Trigonal Sn2CdSe3 from first principles

Sn2CdSe3 was built from Sn2GeTe3 (P-3m1) by replacing Te by Se, then replacing Ge by Cd.

How was it computed?
We optimised the atoms and lattice with plane-wave PBE in VASP, keeping the symmetry. We then ran r2SCAN (VASP) on the result. For comparison we relaxed it with the machine-learned potential PET-OMAD-S.

Computing times, on virtual CPUs of a shared server
Method | k-points | One run
PBE (VASP) | 10×10×4 | 2.7 min on 1 CPU
r2SCAN (VASP) | 10×10×4 | 4.7 min on 1 CPU
PET-OMAD-S | n/a | under 1 s on 1 CPU
One run is the wall time to compute the 6-atom cell from scratch, at fixed geometry with those k-points, plus any analysis of its bands, orbitals and charges, which differs between methods.

Where are the atoms?
{"space_group": "P-3m1 (No. 164)", "abc_angstrom": [4.234, 4.234, 10.248], "angles": [90, 90, 120], "sites": [["Cd", "1b", 0, 0, 0.5], ["Sn", "2d", 0.6667, 0.3333, 0.1725], ["Se", "2d", 0.3333, 0.6667, 0.3469], ["Se", "1a", 0, 0, 0]]}

Cd has 6 Se at 2.90 Å; Sn has 6 Se at 3.02 to 3.03 Å.

What does the calculation predict?
Band gap (eV): PBE gives 0.00, r2SCAN gives 0.13
Formation energy (eV/atom): PBE gives −0.442, PET-OMAD-S gives −0.453
Volume per atom (Å³): PBE gives 26.52, PET-OMAD-S gives 24.97
Bulk modulus (GPa): PET-OMAD-S gives 56

It has no band gap in PBE.

What is known of its stability?
At 0 K, PET-OMAD-S finds no imaginary vibration in a supercell of 24 atoms.